Relaxed structures: Cd5HgS5Se

In Cd5HgS5Se, every Hg atom was replaced by Mg or Zn. Each began in the structure of Cd5HgS5Se, and the atoms and the lattice relaxed within its symmetry.

Cd5MgS5Se (P3m1), relaxed in PBEsol (VASP):
{"group": "P3m1", "cell": {"a": 4.141, "c": 20.18}, "sites": [["Cd", "1b", "1/3", "2/3", 0.3374], ["Cd", "1b", "1/3", "2/3", 0.6696], ["Cd", "1c", "2/3", "1/3", 0.1561], ["Cd", "1c", "2/3", "1/3", 0.5035], ["Cd", "1c", "2/3", "1/3", 0.8356], ["Mg", "1b", "1/3", "2/3", 0.9977], ["S", "1b", "1/3", "2/3", 0.5441], ["S", "1b", "1/3", "2/3", 0.8764], ["S", "1c", "2/3", "1/3", 0.0311], ["S", "1c", "2/3", "1/3", 0.3779], ["S", "1c", "2/3", "1/3", 0.7101], ["Se", "1b", "1/3", "2/3", 0.2066]]}

Cd5ZnS5Se (P3m1), relaxed in PBEsol (VASP):
{"group": "P3m1", "cell": {"a": 4.092, "c": 20.197}, "sites": [["Cd", "1b", "1/3", "2/3", 0.3348], ["Cd", "1b", "1/3", "2/3", 0.6707], ["Cd", "1c", "2/3", "1/3", 0.152], ["Cd", "1c", "2/3", "1/3", 0.5028], ["Cd", "1c", "2/3", "1/3", 0.8386], ["S", "1b", "1/3", "2/3", 0.5459], ["S", "1b", "1/3", "2/3", 0.8812], ["S", "1c", "2/3", "1/3", 0.0272], ["S", "1c", "2/3", "1/3", 0.3779], ["S", "1c", "2/3", "1/3", 0.7138], ["Se", "1b", "1/3", "2/3", 0.2048], ["Zn", "1b", "1/3", "2/3", 0.9963]]}
